Relaxed structures: Sn3Ge5

The amount of Sb in Sn3Ge5 was varied, by putting it in place of one Sn atom (site 6 of 6) in cells of 32 and 16 atoms. In each cell the atoms and the lattice relaxed.

Sn3Ge5 (Pm), relaxed in r2SCAN:
{"group": "Pm", "cell": {"a": 6.018, "b": 4.256, "c": 17.045, "beta": 90.05}, "sites": [["Ge", "1a", 0.0148, 0, 0.7562], ["Ge", "1a", 0.7454, 0, 0.87], ["Ge", "1a", 0.7733, 0, 0.1183], ["Ge", "1a", 0.7784, 0, 0.635], ["Ge", "1a", 0.982, 0, 0.9915], ["Ge", "1a", 0.9835, 0, 0.508], ["Ge", "1a", 0.9838, 0, 0.2442], ["Ge", "1b", 0.2475, 0.5, 0.7572], ["Ge", "1b", 0.4828, 0.5, 0.3772], ["Ge", "1b", 0.5128, 0.5, 0.8673], ["Sn", "1a", 0.7384, 0, 0.376], ["Sn", "1b", 0.2387, 0.5, 0.2507], ["Sn", "1b", 0.2402, 0.5, 0.504], ["Sn", "1b", 0.2419, 0.5, 0.9887], ["Sn", "1b", 0.5179, 0.5, 0.1204], ["Sn", "1b", 0.5185, 0.5, 0.6356]]}

Sn3Ge5 (Pm), relaxed in PBEsol:
{"group": "Pm", "cell": {"a": 6.004, "b": 4.251, "c": 17.007, "beta": 90.06}, "sites": [["Ge", "1a", 0.0151, 0, 0.7564], ["Ge", "1a", 0.7448, 0, 0.8699], ["Ge", "1a", 0.7732, 0, 0.1181], ["Ge", "1a", 0.7782, 0, 0.6351], ["Ge", "1a", 0.982, 0, 0.9913], ["Ge", "1a", 0.9835, 0, 0.508], ["Ge", "1a", 0.9837, 0, 0.2441], ["Ge", "1b", 0.2463, 0.5, 0.7573], ["Ge", "1b", 0.4835, 0.5, 0.3772], ["Ge", "1b", 0.5137, 0.5, 0.8672], ["Sn", "1a", 0.7392, 0, 0.376], ["Sn", "1b", 0.2387, 0.5, 0.2507], ["Sn", "1b", 0.2403, 0.5, 0.5042], ["Sn", "1b", 0.2417, 0.5, 0.9885], ["Sn", "1b", 0.5177, 0.5, 0.1203], ["Sn", "1b", 0.5184, 0.5, 0.6358]]}

Sb substituting for Sn (site 6 of 6) in Sn3Ge5 (Pm), 8.33% Sb, relaxed in r2SCAN:
32
Lattice="-6.0335 4.2721 -0.0034 6.0335 4.2721 0.0034 -0.0096 4.2721 -17.0919" pbc="T T T"
Ge -0.113 8.545 -16.953
Sn 1.446 6.408 -16.882
Ge 5.921 8.544 -16.949
Sn 1.45 10.68 -16.916
Ge -1.543 8.536 -14.886
Ge 4.49 8.552 -14.883
Ge -2.941 6.408 -14.849
Ge 3.108 6.408 -14.82
Ge 1.458 6.408 -12.974
Ge 1.491 10.68 -12.97
Ge 0.081 4.246 -12.948
Ge 0.081 8.57 -12.948
Ge -1.321 4.304 -10.859
Sn -2.952 6.408 -10.872
Sb 3.111 6.408 -10.859
Ge -1.321 8.512 -10.859
Ge -0.116 4.243 -8.673
Ge -0.116 8.573 -8.673
Sn -4.573 6.408 -8.59
Sn 1.394 6.408 -8.577
Ge 2.93 6.408 -6.45
Sn -1.578 4.281 -6.408
Ge -3.12 6.408 -6.419
Sn -1.578 8.535 -6.408
Sn 1.436 2.136 -4.257
Sn 1.436 6.408 -4.294
Ge -0.094 4.272 -4.164
Ge -0.094 8.544 -4.164
Sn 3.131 6.408 -2.069
Ge -1.37 4.273 -2.021
Ge 4.664 4.272 -2.017
Sn -2.903 6.408 -2.039

Sb substituting for Sn (site 6 of 6) in Sn3Ge5 (Pm), 8.33% Sb, relaxed in PBEsol:
32
Lattice="-6.0179 4.2636 -0.0036 6.0179 4.2636 0.0036 -0.0101 4.2636 -17.0526" pbc="T T T"
Ge -0.113 8.528 -16.911
Ge 5.905 8.526 -16.907
Sn 1.447 10.659 -16.876
Sn 1.442 6.395 -16.834
Ge -1.542 8.518 -14.851
Ge -2.929 6.395 -14.815
Ge 3.106 6.395 -14.78
Ge 4.476 8.537 -14.847
Ge 0.08 4.238 -12.921
Ge 1.447 6.395 -12.945
Ge 0.08 8.553 -12.921
Ge 1.482 10.659 -12.944
Sn -2.948 6.395 -10.85
Ge -1.32 4.297 -10.837
Sb 3.101 6.395 -10.838
Ge -1.32 8.494 -10.837
Ge -0.117 4.233 -8.654
Ge -0.117 8.558 -8.654
Sn -4.558 6.395 -8.57
Sn 1.389 6.395 -8.563
Sn -1.568 4.273 -6.393
Ge -3.109 6.395 -6.402
Ge 2.926 6.395 -6.44
Sn -1.568 8.518 -6.393
Sn 1.433 6.395 -4.289
Sn 1.433 2.132 -4.244
Ge -0.094 4.264 -4.153
Ge -0.094 8.527 -4.153
Sn 3.12 6.395 -2.067
Ge -1.367 4.264 -2.013
Ge 4.651 4.263 -2.01
Sn -2.899 6.395 -2.029

Sb substituting for Sn (site 6 of 6) in Sn3Ge5 (Pm), 16.7% Sb, relaxed in r2SCAN:
16
Lattice="0 -4.3086 0 -6.0028 0 -0.0061 -0.0172 0 -17.1392" pbc="T T T"
Ge -0.113 0 -16.997
Sn -4.571 -2.154 -16.94
Ge -2.905 -2.154 -14.876
Ge -1.547 0 -14.935
Ge -4.567 -2.154 -13.04
Ge -5.918 0 -13.015
Sb -2.939 -2.154 -10.908
Ge -1.317 0 -10.908
Ge -0.139 0 -8.7
Sn -4.607 -2.154 -8.594
Ge -3.085 -2.154 -6.453
Sn -1.563 0 -6.409
Sn -4.575 -2.154 -4.287
Ge -0.087 0 -4.162
Sn -2.879 -2.154 -2.055
Ge -1.359 0 -2.018

Sb substituting for Sn (site 6 of 6) in Sn3Ge5 (Pm), 16.7% Sb, relaxed in PBEsol:
16
Lattice="0 -4.2998 0 -5.9807 0 -0.0064 -0.018 0 -17.0951" pbc="T T T"
Sn -4.555 -2.15 -16.89
Ge -0.114 0 -16.949
Ge -1.547 0 -14.896
Ge -2.889 -2.15 -14.834
Ge -4.559 -2.15 -13.01
Ge -5.896 0 -12.987
Sb -2.931 -2.15 -10.885
Ge -1.31 0 -10.885
Ge -0.141 0 -8.679
Sn -4.59 -2.15 -8.576
Ge -3.07 -2.15 -6.438
Sn -1.552 0 -6.392
Sn -4.557 -2.15 -4.278
Ge -0.087 0 -4.148
Sn -2.872 -2.15 -2.047
Ge -1.356 0 -2.009
